Relaxed structures: VTiCN

One point defect at a time was put into VTiCN: C vacancy (next to 6 V); N vacancy (next to 3 Ti and 3 V); C interstitial. The perfect cell has 32 atoms. Its lattice was held, and the atoms relaxed.

VTiCN (R3m), relaxed in r2SCAN:
{"group": "R3m", "cell": {"a": 2.968, "c": 29.037}, "sites": [["C", "3a", 0, 0, 0.6258], ["C", "3a", 0, 0, 0.8771], ["N", "3a", 0, 0, 0.1241], ["N", "3a", 0, 0, 0.374], ["Ti", "3a", 0, 0, 0.5014], ["Ti", "3a", 0, 0, 0.7483], ["V", "3a", 0, 0, 0.2512], ["V", "3a", 0, 0, 0.998]]}

VTiCN (R3m), relaxed in PBEsol:
{"group": "R3m", "cell": {"a": 2.947, "c": 28.841}, "sites": [["C", "3a", 0, 0, 0.6256], ["C", "3a", 0, 0, 0.8773], ["N", "3a", 0, 0, 0.1242], ["N", "3a", 0, 0, 0.3735], ["Ti", "3a", 0, 0, 0.5012], ["Ti", "3a", 0, 0, 0.7483], ["V", "3a", 0, 0, 0.2511], ["V", "3a", 0, 0, 0.9988]]}

A neutral C vacancy (next to 6 V) in VTiCN (R3m), 32-atom cell, relaxed in r2SCAN:
{"group": "R3m", "cell": {"a": 5.936, "c": 29.037}, "sites": [["C", "3a", 0, 0, 0.3769], ["C", "9b", 0.0003, 0.5002, 0.1257], ["C", "9b", 0.1679, 0.3358, 0.7112], ["N", "3a", 0, 0, 0.6237], ["N", "3a", 0, 0, 0.8739], ["N", "9b", 0.0006, 0.5003, 0.6238], ["N", "9b", 0.0021, 0.5011, 0.8732], ["Ti", "3a", 0, 0, 0.003], ["Ti", "3a", 0, 0, 0.2469], ["Ti", "9b", 0.0007, 0.5003, 0.2479], ["Ti", "9b", 0.1671, 0.3342, 0.3349], ["V", "3a", 0, 0, 0.4949], ["V", "3a", 0, 0, 0.7531], ["V", "9b", 0.0198, 0.5099, 0.5015], ["V", "9b", 0.1747, 0.3494, 0.0824]]}

A neutral C vacancy (next to 6 V) in VTiCN (R3m), 32-atom cell, relaxed in PBEsol:
{"group": "R3m", "cell": {"a": 5.894, "c": 28.841}, "sites": [["C", "3a", 0, 0, 0.377], ["C", "9b", 0.1667, 0.3333, 0.4589], ["C", "9b", 0.1677, 0.3354, 0.7113], ["N", "3a", 0, 0, 0.6238], ["N", "3a", 0, 0, 0.8736], ["N", "9b", 0.0007, 0.5004, 0.624], ["N", "9b", 0.0019, 0.501, 0.8728], ["Ti", "3a", 0, 0, 0.0026], ["Ti", "3a", 0, 0, 0.2471], ["Ti", "9b", 0.0007, 0.5004, 0.248], ["Ti", "9b", 0.1671, 0.3341, 0.3347], ["V", "3a", 0, 0, 0.4956], ["V", "3a", 0, 0, 0.7528], ["V", "9b", 0.0186, 0.5093, 0.5017], ["V", "9b", 0.1744, 0.3488, 0.0826]]}

A neutral N vacancy (next to 3 Ti and 3 V) in VTiCN (R3m), 32-atom cell, relaxed in r2SCAN:
{"group": "R3m", "cell": {"a": 5.936, "c": 29.037}, "sites": [["C", "3a", 0, 0, 0.1256], ["C", "3a", 0, 0, 0.3773], ["C", "9b", 0.0006, 0.5003, 0.3772], ["C", "9b", 0.1683, 0.3366, 0.4602], ["N", "3a", 0, 0, 0.6238], ["N", "9b", 0.0005, 0.5003, 0.624], ["N", "9b", 0.1669, 0.3338, 0.2074], ["Ti", "3a", 0, 0, 0.0016], ["Ti", "3a", 0, 0, 0.248], ["Ti", "9b", 0.0002, 0.5001, 0.001], ["Ti", "9b", 0.006, 0.503, 0.2488], ["V", "3a", 0, 0, 0.4963], ["V", "3a", 0, 0, 0.753], ["V", "9b", 0.1688, 0.3376, 0.0847], ["V", "9b", 0.1753, 0.3505, 0.8303]]}

A neutral N vacancy (next to 3 Ti and 3 V) in VTiCN (R3m), 32-atom cell, relaxed in PBEsol:
{"group": "R3m", "cell": {"a": 5.894, "c": 28.841}, "sites": [["C", "3a", 0, 0, 0.6254], ["C", "3a", 0, 0, 0.8774], ["C", "9b", 0.0009, 0.5004, 0.8773], ["C", "9b", 0.1682, 0.3364, 0.96], ["N", "3a", 0, 0, 0.1237], ["N", "9b", 0.0011, 0.5006, 0.124], ["N", "9b", 0.167, 0.334, 0.707], ["Ti", "3a", 0, 0, 0.5013], ["Ti", "3a", 0, 0, 0.748], ["Ti", "9b", 0.0003, 0.5002, 0.5007], ["Ti", "9b", 0.0071, 0.5036, 0.749], ["V", "3a", 0, 0, 0.2528], ["V", "3a", 0, 0, 0.9971], ["V", "9b", 0.1687, 0.3375, 0.5848], ["V", "9b", 0.1753, 0.3505, 0.3306]]}

A neutral C interstitial in VTiCN (R3m), 32-atom cell, relaxed in r2SCAN:
{"group": "R3m", "cell": {"a": 5.936, "c": 29.037}, "sites": [["C", "3a", 0, 0, 0.1237], ["C", "3a", 0, 0, 0.3771], ["C", "3a", 0, 0, 0.7075], ["C", "9b", 0.0088, 0.5044, 0.13], ["C", "9b", 0.0329, 0.5164, 0.379], ["N", "3a", 0, 0, 0.6214], ["N", "3a", 0, 0, 0.8754], ["N", "9b", 0.0034, 0.5017, 0.6241], ["N", "9b", 0.1672, 0.3344, 0.2091], ["Ti", "3a", 0, 0, 0.0015], ["Ti", "3a", 0, 0, 0.2501], ["Ti", "9b", 0.0109, 0.5054, 0.9981], ["Ti", "9b", 0.1675, 0.335, 0.582], ["V", "3a", 0, 0, 0.4971], ["V", "3a", 0, 0, 0.7716], ["V", "9b", 0.1677, 0.3354, 0.0854], ["V", "9b", 0.1824, 0.3647, 0.8342]]}

A neutral C interstitial in VTiCN (R3m), 32-atom cell, relaxed in PBEsol:
{"group": "R3m", "cell": {"a": 5.894, "c": 28.841}, "sites": [["C", "3a", 0, 0, 0.2067], ["C", "3a", 0, 0, 0.624], ["C", "3a", 0, 0, 0.8773], ["C", "9b", 0.0091, 0.5046, 0.6299], ["C", "9b", 0.0329, 0.5165, 0.8793], ["N", "3a", 0, 0, 0.1215], ["N", "3a", 0, 0, 0.3745], ["N", "9b", 0.0041, 0.502, 0.1242], ["N", "9b", 0.1674, 0.3348, 0.7088], ["Ti", "3a", 0, 0, 0.5015], ["Ti", "3a", 0, 0, 0.7501], ["Ti", "9b", 0.0112, 0.5056, 0.4978], ["Ti", "9b", 0.1676, 0.3351, 0.0821], ["V", "3a", 0, 0, 0.271], ["V", "3a", 0, 0, 0.9979], ["V", "9b", 0.1677, 0.3354, 0.5856], ["V", "9b", 0.1809, 0.3618, 0.3345]]}
